Magnetic moments of GdCr4Si2 (P42/mnm)

The starting structure is that of YRe4Si2 (P42/mnm), with Y replaced by Gd, and Re replaced by Cr.

Method
VASP relaxed the atoms and the lattice in PBE+U, with PBE PAW potentials (Si, Cr_pv, Gd), a 520 eV cutoff, Gaussian smearing of 0.1 eV, U = 6 eV on Gd f and 4×4×7 k-points along the computed cell's own vectors. The spins are collinear and spin–orbit coupling is left out, so no moment has an orbital part. An atom's moment is the part within a sphere round it, so the atoms' moments needn't add up to the cell's. In a test, a search of spin orders like the one below ended with antiparallel spins for three in four known antiferromagnets, and with parallel ones for seven in eight ferromagnets.

Computing times, on virtual CPUs of a shared server
Method | k-points | Work | Runs | Total CPU time
PBE+U (VASP) | 4×4×7 | 1 cell of 14 atoms, relaxed | 5 | 21 h
A total includes any relaxation, mostly from another method's geometry, and further runs for band edges, spin states, other properties or references, whose cells and meshes can differ.

A machine-learned potential finds that the relaxed structure, once disturbed, distorts and gains about 87 meV per atom or more. The PBE+U formation energy is against the pure elements, each relaxed by the same method, and has no fitted corrections. In a test on known compounds, such values lay typically 0.05 eV per atom from measured enthalpies, and over 0.18 in one case of ten. It doesn't show whether the crystal is stable against other compounds.

Structure
The crystal is tetragonal (P42/mnm). Its 14-atom cell in extended XYZ format, in Å:
14
Lattice="7.1043 0 0 0 7.1043 0 0 0 4.0304" pbc="T T T"
Si 5.601 1.503 0
Si 1.503 5.601 0
Si 5.055 5.055 2.015
Si 2.049 2.049 2.015
Cr 6.408 4.5 0
Cr 4.248 0.948 2.015
Cr 2.605 0.696 0
Cr 4.5 6.408 0
Cr 6.157 2.856 2.015
Cr 0.948 4.248 2.015
Cr 0.696 2.605 0
Cr 2.856 6.157 2.015
Gd 3.552 3.552 0
Gd 0 0 2.015

Spin moments in μB, in the same order of atoms:
PBE+U: −0.01 −0.01 −0.01 −0.01 −0.02 −0.02 −0.02 −0.02 −0.02 −0.02 −0.02 −0.02 6.91 6.91

Results
Net spin moment of the 14-atom cell: PBE+U gives 14.31 μB
Formation energy: PBE+U gives −0.166 eV/atom
Volume: PBE+U gives 14.53 Å³ per atom

In PBE+U the state given has parallel spins, and no gap or one of under 0.1 eV. Its spins started with sizes of 3 μB on Cr and 7 μB on Gd. The crystal was first relaxed from a start with the spin of Gd opposed to those of the 3d metals, and two other patterns of signs were then tried at that geometry. The first state is the one given. The nearest other had antiparallel spins that cancel, and lay within 1 meV per atom of Gd of it, above or below. So small a difference leaves the true order open. The relaxation kept the symmetry of the atoms and their starting spins. Any distortions of under 0.02 Å were then averaged out.